Computed properties of Tl2Li2SeTe (P4mm)

Tl2Li2SeTe was modelled from K2Li2SeTe (P4mm) by replacing K by Tl.

Method
VASP relaxed the cell in HSE06, with PBE PAW potentials (Li_sv, Se, Te_GW, Tl_d), a 520 eV cutoff, Gaussian smearing of 0.02 eV, 25% exact exchange screened at 0.2 1/Å, and energies, forces and stresses corrected to twice the k-points along each axis by r2SCAN's change. That geometry also served for rSCAN (GPAW). A copy was also relaxed with r2SCAN (VASP) and the machine-learned potential SevenNet-0.

Computing times, on virtual CPUs of a shared Intel Xeon server
Method | k-points | One run
HSE06 (VASP) | 4×4×2 | not given
r2SCAN (VASP) | 6×6×4 | not given
rSCAN (GPAW) | 6×6×4 | 2.7 min on 2 CPUs
SevenNet-0 | n/a | under 1 s on 1 CPU
One run is the wall time to compute the 6-atom cell from scratch, at fixed geometry with those k-points, plus any analysis of its bands, orbitals and charges, which differs between methods. Semilocal runs correct the energies, forces and stresses of HSE06 (VASP) for a coarse k-mesh, and a single run's time leaves them out.

Spin-orbit coupling is left out of the properties listed below, though the crystal holds Te and Tl. The HSE06 k-mesh is coarse, which can put its gap about 0.05 eV off.

Structure
The crystal is tetragonal (P4mm). Its primitive cell in POSCAR format:
Tl2Li2SeTe
1.0
4.5754 0 0
0 4.5754 0
0 0 7.6066
Li Tl Se Te
2 2 1 1
Direct
0.5 0 0.6859
0 0.5 0.6859
0 0 0.0036
0.5 0.5 0.3169
0.5 0.5 0.8591
0 0 0.4705

Properties
Property | Method and value
Band gap (eV) | HSE06 gives 1.27, r2SCAN gives 0.99, rSCAN gives 1.01
Formation energy (eV/atom) | HSE06 gives −0.789, r2SCAN gives −0.830, SevenNet-0 gives −0.754
Volume per atom (Å³) | HSE06 gives 26.54, r2SCAN gives 26.42, SevenNet-0 gives 25.97
Bulk modulus (GPa) | SevenNet-0 gives 28
Harmonic-mean electron mass (m_e) | r2SCAN gives 0.240
Harmonic-mean hole mass (m_e) | r2SCAN gives 0.77

In HSE06 the gap is indirect. PBEsol in the program VASP disagrees on the harmonic-mean hole mass, giving 0.48 m_e. The hybrid MN12-SX in the program VASP has no result, as it failed a test of convergence.

Stability
At 0 K, SevenNet-0 finds no imaginary vibration in a supercell of 48 atoms.